Relaxed structures: Nb3Mo3CN5

One point defect at a time was put into Nb3Mo3CN5: N vacancy (site 5 of 5); C-on-N antisite (site 5 of 5); Nb vacancy (site 3 of 3). The perfect cell has 48 atoms. Its lattice was held, and the atoms relaxed.

A neutral N vacancy (site 5 of 5) in Nb3Mo3CN5 (P3m1), 48-atom cell, relaxed in r2SCAN:
{"group": "P3m1", "cell": {"a": 5.897, "c": 16.554}, "sites": [["C", "1a", 0, 0, 0.3252], ["C", "3d", 0.5009, 0.0017, 0.3293], ["Mo", "1b", "1/3", "2/3", 0.7511], ["Mo", "1c", "2/3", "1/3", 0.252], ["Mo", "1c", "2/3", "1/3", 0.9189], ["Mo", "3d", 0.1661, 0.3323, 0.9183], ["Mo", "3d", 0.1673, 0.3346, 0.2495], ["Mo", "3d", 0.3331, 0.1665, 0.7507], ["N", "1a", 0, 0, 0.5014], ["N", "1a", 0, 0, 0.6713], ["N", "1a", 0, 0, 0.8338], ["N", "1a", 0, 0, 0.9974], ["N", "3d", 0.0001, 0.5001, 0.6715], ["N", "3d", 0.0002, 0.5001, 0.5014], ["N", "3d", 0.0011, 0.5006, 0.1677], ["N", "3d", 0.0023, 0.5011, 0.9961], ["N", "3d", 0.5002, 0.0004, 0.8342], ["Nb", "1b", "1/3", "2/3", 0.0837], ["Nb", "1b", "1/3", "2/3", 0.4126], ["Nb", "1c", "2/3", "1/3", 0.5837], ["Nb", "3d", 0.1666, 0.3332, 0.5835], ["Nb", "3d", 0.3305, 0.1652, 0.0857], ["Nb", "3d", 0.3331, 0.1666, 0.4129]]}

A neutral N vacancy (site 5 of 5) in Nb3Mo3CN5 (P3m1), 48-atom cell, relaxed in PBEsol:
{"group": "P3m1", "cell": {"a": 5.878, "c": 16.325}, "sites": [["C", "1a", 0, 0, 0.3252], ["C", "3d", 0.5008, 0.0015, 0.3294], ["Mo", "1b", "1/3", "2/3", 0.7513], ["Mo", "1c", "2/3", "1/3", 0.2514], ["Mo", "1c", "2/3", "1/3", 0.919], ["Mo", "3d", 0.166, 0.332, 0.9184], ["Mo", "3d", 0.1678, 0.3356, 0.2492], ["Mo", "3d", 0.3331, 0.1665, 0.7509], ["N", "1a", 0, 0, 0.5015], ["N", "1a", 0, 0, 0.6708], ["N", "1a", 0, 0, 0.8339], ["N", "1a", 0, 0, 0.9984], ["N", "3d", 0.0002, 0.5001, 0.6711], ["N", "3d", 0.0013, 0.5007, 0.1673], ["N", "3d", 0.0025, 0.5012, 0.9964], ["N", "3d", 0.5, 0.0001, 0.5015], ["N", "3d", 0.5004, 0.0007, 0.8342], ["Nb", "1b", "1/3", "2/3", 0.0835], ["Nb", "1b", "1/3", "2/3", 0.4133], ["Nb", "1c", "2/3", "1/3", 0.584], ["Nb", "3d", 0.1666, 0.3333, 0.5839], ["Nb", "3d", 0.3312, 0.1656, 0.0849], ["Nb", "3d", 0.3329, 0.1665, 0.4133]]}

A neutral C-on-N antisite (site 5 of 5) in Nb3Mo3CN5 (P3m1), 48-atom cell, relaxed in r2SCAN:
{"group": "P3m1", "cell": {"a": 5.897, "c": 16.554}, "sites": [["C", "1a", 0, 0, 0.1682], ["C", "1a", 0, 0, 0.3295], ["C", "3d", 0.5006, 0.0012, 0.3293], ["Mo", "1b", "1/3", "2/3", 0.7508], ["Mo", "1c", "2/3", "1/3", 0.2514], ["Mo", "1c", "2/3", "1/3", 0.9165], ["Mo", "3d", 0.1665, 0.3329, 0.2503], ["Mo", "3d", 0.1666, 0.3332, 0.9167], ["Mo", "3d", 0.3333, 0.1667, 0.7508], ["N", "1a", 0, 0, 0.5024], ["N", "1a", 0, 0, 0.6714], ["N", "1a", 0, 0, 0.8336], ["N", "1a", 0, 0, 0.9961], ["N", "3d", 0.0001, 0.5, 0.8336], ["N", "3d", 0.0001, 0.5, 0.6715], ["N", "3d", 0.0003, 0.5001, 0.1668], ["N", "3d", 0.0007, 0.5003, 0.9956], ["N", "3d", 0.5, 0.0001, 0.5023], ["Nb", "1b", "1/3", "2/3", 0.0825], ["Nb", "1b", "1/3", "2/3", 0.415], ["Nb", "1c", "2/3", "1/3", 0.5844], ["Nb", "3d", 0.1666, 0.3333, 0.5844], ["Nb", "3d", 0.3325, 0.1663, 0.0834], ["Nb", "3d", 0.3334, 0.1667, 0.4148]]}

A neutral C-on-N antisite (site 5 of 5) in Nb3Mo3CN5 (P3m1), 48-atom cell, relaxed in PBEsol:
{"group": "P3m1", "cell": {"a": 5.878, "c": 16.325}, "sites": [["C", "1a", 0, 0, 0.1678], ["C", "1a", 0, 0, 0.3297], ["C", "3d", 0.5005, 0.001, 0.3296], ["Mo", "1b", "1/3", "2/3", 0.751], ["Mo", "1c", "2/3", "1/3", 0.251], ["Mo", "1c", "2/3", "1/3", 0.9164], ["Mo", "3d", 0.1666, 0.3332, 0.9165], ["Mo", "3d", 0.1667, 0.3334, 0.2501], ["Mo", "3d", 0.3334, 0.1667, 0.7509], ["N", "1a", 0, 0, 0.5025], ["N", "1a", 0, 0, 0.6711], ["N", "1a", 0, 0, 0.8336], ["N", "1a", 0, 0, 0.9964], ["N", "3d", 0.0001, 0.5, 0.6711], ["N", "3d", 0.0002, 0.5001, 0.1664], ["N", "3d", 0.0007, 0.5004, 0.9959], ["N", "3d", 0.5, 0, 0.8336], ["N", "3d", 0.5001, 0.0001, 0.5024], ["Nb", "1b", "1/3", "2/3", 0.0821], ["Nb", "1b", "1/3", "2/3", 0.4155], ["Nb", "1c", "2/3", "1/3", 0.5847], ["Nb", "3d", 0.1667, 0.3333, 0.5847], ["Nb", "3d", 0.3328, 0.1664, 0.0829], ["Nb", "3d", 0.3334, 0.1667, 0.4152]]}

A neutral Nb vacancy (site 3 of 3) in Nb3Mo3CN5 (P3m1), 48-atom cell, relaxed in r2SCAN:
{"group": "P3m1", "cell": {"a": 5.897, "c": 16.554}, "sites": [["C", "1c", "2/3", "1/3", 0.3267], ["C", "3d", 0.165, 0.3301, 0.3277], ["Mo", "1a", 0, 0, 0.7503], ["Mo", "1b", "1/3", "2/3", 0.2499], ["Mo", "1b", "1/3", "2/3", 0.9156], ["Mo", "3d", 0.0001, 0.5, 0.7519], ["Mo", "3d", 0.3295, 0.1647, 0.9213], ["Mo", "3d", 0.3304, 0.1652, 0.2476], ["N", "1c", "2/3", "1/3", 0.1662], ["N", "1c", "2/3", "1/3", 0.5018], ["N", "1c", "2/3", "1/3", 0.6725], ["N", "1c", "2/3", "1/3", 0.8359], ["N", "1c", "2/3", "1/3", 0.9973], ["N", "3d", 0.1641, 0.3282, 0.8344], ["N", "3d", 0.1665, 0.3331, 0.5019], ["N", "3d", 0.1669, 0.3338, 0.6721], ["N", "3d", 0.171, 0.3421, 0.1681], ["N", "3d", 0.172, 0.3439, 0.9946], ["Nb", "1a", 0, 0, 0.4142], ["Nb", "1b", "1/3", "2/3", 0.584], ["Nb", "3d", 0.0046, 0.5023, 0.0837], ["Nb", "3d", 0.3335, 0.1667, 0.5842], ["Nb", "3d", 0.5001, 0.0001, 0.4136]]}

A neutral Nb vacancy (site 3 of 3) in Nb3Mo3CN5 (P3m1), 48-atom cell, relaxed in PBEsol:
{"group": "P3m1", "cell": {"a": 5.878, "c": 16.325}, "sites": [["C", "1c", "2/3", "1/3", 0.3272], ["C", "3d", 0.1652, 0.3304, 0.3282], ["Mo", "1a", 0, 0, 0.7499], ["Mo", "1b", "1/3", "2/3", 0.2497], ["Mo", "1b", "1/3", "2/3", 0.9151], ["Mo", "3d", 0.0001, 0.5, 0.7519], ["Mo", "3d", 0.3299, 0.1649, 0.9215], ["Mo", "3d", 0.3307, 0.1653, 0.2473], ["N", "1c", "2/3", "1/3", 0.1657], ["N", "1c", "2/3", "1/3", 0.5019], ["N", "1c", "2/3", "1/3", 0.6721], ["N", "1c", "2/3", "1/3", 0.8359], ["N", "1c", "2/3", "1/3", 0.9979], ["N", "3d", 0.1634, 0.3269, 0.8343], ["N", "3d", 0.1665, 0.3331, 0.5019], ["N", "3d", 0.1672, 0.3344, 0.6716], ["N", "3d", 0.1706, 0.3411, 0.1675], ["N", "3d", 0.1719, 0.3438, 0.995], ["Nb", "1a", 0, 0, 0.4146], ["Nb", "1b", "1/3", "2/3", 0.5843], ["Nb", "3d", 0.0047, 0.5024, 0.0833], ["Nb", "3d", 0.3335, 0.1667, 0.5845], ["Nb", "3d", 0.5, 0.0001, 0.4141]]}
